Relaxed structures: Co2Ge

In Co2Ge, every Co atom was replaced by Si, Pd or Pt. Each began in the structure of Co2Ge, and the atoms and the lattice relaxed within its symmetry.

Si2Ge (P63/mmc), unstable to distortion according to a learned potential, relaxed in PBEsol (VASP):
{"group": "P6_3/mmc", "cell": {"a": 4.577, "c": 5.245}, "sites": [["Ge", "2c", "1/3", "2/3", 0.25], ["Si", "2a", 0, 0, 0], ["Si", "2d", "1/3", "2/3", 0.75]]}
